Relaxed structures: Se

Biaxial strain was applied to pure Se in the (0001) plane. Positive strain is tensile. The atoms and the rest of the lattice relaxed, so that the only stress is the imposed one.

Se (P3121), -0.8% biaxial strain in the (0001) plane, relaxed in PBE+D3(BJ) (VASP):
{"group": "P3_121", "cell": {"a": 4.029, "c": 5.156}, "sites": [["Se", "3a", 0, 0.2499, "2/3"]]}

Se (P3121), -1.6% biaxial strain in the (0001) plane, relaxed in PBE+D3(BJ) (VASP):
{"group": "P3_121", "cell": {"a": 3.997, "c": 5.18}, "sites": [["Se", "3a", 0, 0.2516, "2/3"]]}

Se (P3121), -2.4% biaxial strain in the (0001) plane, relaxed in PBE+D3(BJ) (VASP):
{"group": "P3_121", "cell": {"a": 3.964, "c": 5.204}, "sites": [["Se", "3a", 0, 0.2534, "2/3"]]}

Se (P3121), -2.4% biaxial strain in the (0001) plane, other dimensions held, relaxed in PBE+D3(BJ) (VASP):
{"group": "P3_121", "cell": {"a": 3.964, "c": 5.133}, "sites": [["Se", "3a", 0, 0.256, "2/3"]]}
